Orthorhombic YScGaN3 from first principles

This crystal was built from YScAlN3 (Imm2; itself made from ScN by substitution) by replacing Al by Ga.

VASP relaxed the cell in PBEsol, with PBE PAW potentials (N, Sc_sv, Ga_d, Y_sv), a 520 eV cutoff, Gaussian smearing of 0.02 eV. That geometry also served for mBJ (VASP) and PBE (GPAW). A copy was also relaxed with the machine-learned potential MACE-MPA-0+D3(BJ).

Computing times, on virtual CPUs of a shared server
Method | k-points | One run
PBEsol (VASP) | 9×9×9 | not given
PBE (GPAW) | 9×9×9 | 4.9 min on 2 CPUs
mBJ (VASP) | 9×9×9 | not given
MACE-MPA-0+D3(BJ) | n/a | under 1 s on 1 CPU
One run is the wall time to compute the 6-atom cell from scratch, at fixed geometry with those k-points, plus any analysis of its bands, orbitals and charges, which differs between methods.

A machine-learned potential finds that this structure, once disturbed, distorts and gains at least 15 meV per atom.

The crystal is orthorhombic (Imm2). Its primitive cell in POSCAR format:
YScGaN3
1.0
-3.1962 -0.0001 0
0.0001 -4.6627 0
-1.598 -2.3314 4.7466
N Ga Sc Y
3 1 1 1
Direct
0.333 0.833 0.3339
0.016 0.516 0.968
0.6568 0.1568 0.6863
0.6628 0.6628 0.6744
0.0003 0.0003 0.9993
0.331 0.331 0.3381

Y has 6 N at 2.30 to 2.37 Å; Sc has 6 N at 2.18 to 2.34 Å; Ga has 6 N at 2.12 to 2.33 Å.

Property | Method and value
Band gap (eV) | PBEsol gives 0.86, mBJ gives 1.93, PBE gives 0.96
Formation energy (eV/atom) | PBEsol gives −1.268, MACE-MPA-0+D3(BJ) gives −1.274
Volume per atom (Å³) | PBEsol gives 11.79, MACE-MPA-0+D3(BJ) gives 11.78
Harmonic-mean electron mass (m_e) | PBEsol gives 0.345, mBJ gives 0.466
Harmonic-mean hole mass (m_e) | PBEsol gives 0.44, mBJ gives 0.59

In PBEsol the gap is indirect; the valence edge is mainly N p; the conduction edge is mainly Y d and Sc d.

At 0 K, MACE-MPA-0+D3(BJ) finds it unstable, with imaginary vibration at the zone centre (down to 158i cm⁻¹).